Relaxed structures: Pb3SeTe2

In Pb3SeTe2 at 3 GPa, every Pb atom was replaced by Cd or Sn. Each began in the structure of Pb3SeTe2, and the atoms and the lattice relaxed at 3 GPa within its symmetry.

Pb3SeTe2 (I4/mmm), at 3 GPa, relaxed in BEEF-vdW (VASP):
{"group": "I4/mmm", "cell": {"a": 4.515, "c": 19.103}, "sites": [["Pb", "2a", 0, 0, 0], ["Pb", "4e", 0, 0, 0.3397], ["Se", "2b", 0, 0, 0.5], ["Te", "4e", 0, 0, 0.1686]]}

Cd3SeTe2 (I4/mmm), at 3 GPa, relaxed in BEEF-vdW (VASP):
{"group": "I4/mmm", "cell": {"a": 4.202, "c": 17.986}, "sites": [["Cd", "2a", 0, 0, 0], ["Cd", "4e", 0, 0, 0.3427], ["Se", "2b", 0, 0, 0.5], ["Te", "4e", 0, 0, 0.1658]]}

Sn3SeTe2 (I4/mmm), at 3 GPa, relaxed in BEEF-vdW (VASP):
{"group": "I4/mmm", "cell": {"a": 4.412, "c": 18.665}, "sites": [["Se", "2b", 0, 0, 0.5], ["Sn", "2a", 0, 0, 0], ["Sn", "4e", 0, 0, 0.3398], ["Te", "4e", 0, 0, 0.1688]]}
